Monoclinic Ti2Fe4O9 from first principles

The starting structure is Materials Project mp-765583.

Method
VASP relaxed the atoms and the lattice in PBE+U, with PBE PAW potentials (O, Ti_pv, Fe_pv), a 520 eV cutoff, Gaussian smearing of 0.05 eV, U = 5.3 eV on Fe d and 5×5×2 k-points along the computed cell's own vectors. r2SCAN was run once at that geometry, with no U, from the same starting spins. The spins are collinear and spin–orbit coupling is left out, so no moment has an orbital part. An atom's moment is the part within a sphere round it, so the atoms' moments needn't add up to the cell's. In a test, such moments on V to Ni lay typically 0.2 to 0.4 μB from measured ordered moments. In a test, a search of spin orders like the one below ended with antiparallel spins for three in four known antiferromagnets, and with parallel ones for seven in eight ferromagnets.

Computing times, on virtual CPUs of a shared server
Method | k-points | Work | Runs | Total CPU time
PBE+U (VASP) | 5×5×2 | 1 cell of 30 atoms, relaxed | 9 | 53 h
r2SCAN (VASP) | 5×5×2 | 1 cell of 30 atoms, fixed geometry | 1 | 8 h
A total includes any relaxation, mostly from another method's geometry, and further runs for band edges, spin states, other properties or references, whose cells and meshes can differ.

The PBE+U formation energy is against the pure elements, each relaxed by the same method but with no U on Fe. It includes the fitted corrections of Wang et al. (2021) that the Materials Project uses: −0.687 eV for each O and −2.256 eV for each Fe. In a test on known compounds, such values lay typically 0.05 eV per atom from measured enthalpies, and over 0.18 in one case of ten. It doesn't show whether the crystal is stable against other compounds.

Structure
The crystal is monoclinic (Cc). Its 30-atom cell in extended XYZ format, in Å:
30
Lattice="4.8922 -2.5698 -0.0164 4.8922 2.5698 -0.0164 -0.8395 0 12.8283" pbc="T T T"
O 3.885 1.755 8.411
O 2.907 1.546 5.161
O 4.613 0.958 3.177
O 3.728 0.633 0.221
O 2.127 0.909 10.499
O 2.547 -0.909 4.085
O 3.308 -0.633 6.635
O 4.698 1.782 11.036
O 6.42 1.533 0.906
O 4.193 -0.958 9.591
O 2.487 -1.546 11.575
O 4.305 -1.755 1.997
O 5.584 0.939 6.135
O 6.448 0.674 8.84
O 6.868 -0.674 2.426
O 5.164 -0.939 12.549
O 6 -1.533 7.32
O 5.118 -1.782 4.622
Ti 1.483 0.054 5.836
Ti 1.063 -0.054 12.251
Ti 8.17 -0.024 3.532
Ti 7.75 0.024 9.946
Fe 1.205 -0.051 2.786
Fe 4.281 0.023 4.889
Fe 0.785 0.051 9.2
Fe 3.862 -0.023 11.303
Fe 5.076 -0.024 1.521
Fe 7.931 -0.052 0.567
Fe 4.657 0.024 7.935
Fe 7.511 0.052 6.981

Spin moments in μB, in the same order of atoms:
PBE+U: −0.11 −0.06 0.02 0.14 0.05 −0.05 −0.14 0.06 0.04 −0.02 0.06 0.11 −0.10 −0.04 0.04 0.10 −0.04 −0.06 −0.08 0.08 0.08 −0.08 3.72 −4.26 −3.72 4.26 4.27 −3.70 −4.27 3.70
r2SCAN: −0.10 −0.04 0.04 0.10 0.00 −0.01 −0.10 0.05 0.05 −0.04 0.04 0.10 −0.09 −0.05 0.05 0.09 −0.05 −0.05 −0.08 0.08 0.09 −0.09 3.74 −4.00 −3.74 4.00 3.97 −3.68 −3.97 3.68

Results
Net spin moment of the 30-atom cell: PBE+U gives 0.00 μB, r2SCAN gives 0.00 μB
Formation energy: PBE+U gives −2.367 eV/atom
Volume: PBE+U gives 10.75 Å³ per atom

In PBE+U the state given has antiparallel spins that cancel, and a gap at the computed k-points. Its spins started with sizes of 5 μB on Fe. The crystal was first relaxed from a start with parallel spins, and two other patterns of signs were then tried at that geometry. The lower lay 56 meV per atom of Fe below the first state, so it was relaxed in its turn and is the one given. The first had parallel spins, with a net moment of 36.00 μB for this cell. An order that wasn't tried may lie lower. The relaxation kept the symmetry of the atoms and their starting spins. Any distortions of under 0.02 Å were then averaged out.